Relaxed structures: Ge5Si

One point defect at a time was put into Ge5Si: Ge-on-Si antisite; Si interstitial. The perfect cell has 24 atoms. Its lattice was held, and the atoms relaxed.

A neutral Ge-on-Si antisite in Ge5Si (P3m1), 24-atom cell, relaxed in PBEsol (GPAW):
{"group": "P3m1", "cell": {"a": 7.981, "c": 9.761}, "sites": [["Ge", "1a", 0, 0, 0.666], ["Ge", "1a", 0, 0, 0.9167], ["Ge", "1b", "1/3", "2/3", 0.3353], ["Ge", "1b", "1/3", "2/3", 0.5863], ["Ge", "1c", "2/3", "1/3", 0.2473], ["Ge", "1c", "2/3", "1/3", 0.9955], ["Ge", "3d", 0.1671, 0.3342, 0.2493], ["Ge", "3d", 0.1689, 0.3377, 0.9973], ["Ge", "3d", 0.3339, 0.167, 0.3327], ["Ge", "3d", 0.3342, 0.1671, 0.5842], ["Ge", "3d", 0.5001, 0.0001, 0.6706], ["Si", "3d", 0.5, 0, 0.9168]]}

A neutral Si interstitial in Ge5Si (P3m1), 24-atom cell, relaxed in PBEsol (GPAW):
25
Lattice="7.9812 0 0 -3.9906 6.9119 0 0 0 9.7611" pbc="T T T"
Ge -1.907 3.507 0.031
Ge 2.792 6.22 0.64
Ge -1.955 3.479 2.466
Ge 2.032 3.529 2.451
Ge 0.081 6.907 2.451
Ge 0.064 0.037 2.605
Ge 4.015 2.318 3.179
Ge 0.051 2.366 3.297
Ge -1.916 5.773 3.297
Ge 2.04 5.786 3.464
Ge 4.084 2.358 5.596
Ge 0.088 2.308 5.746
Ge -1.947 5.834 5.746
Ge 1.966 5.743 5.886
Ge 2.152 1.243 6.531
Ge 6.026 1.189 6.52
Ge 4.042 4.624 6.52
Ge -0.038 4.586 6.612
Si 0.103 0.059 8.329
Si 2.03 1.172 8.934
Si 5.982 1.238 8.93
Si 4.063 4.562 8.93
Si 0.048 4.636 8.985
Ge 3.997 0.017 9.736
Ge 2.013 3.452 9.736
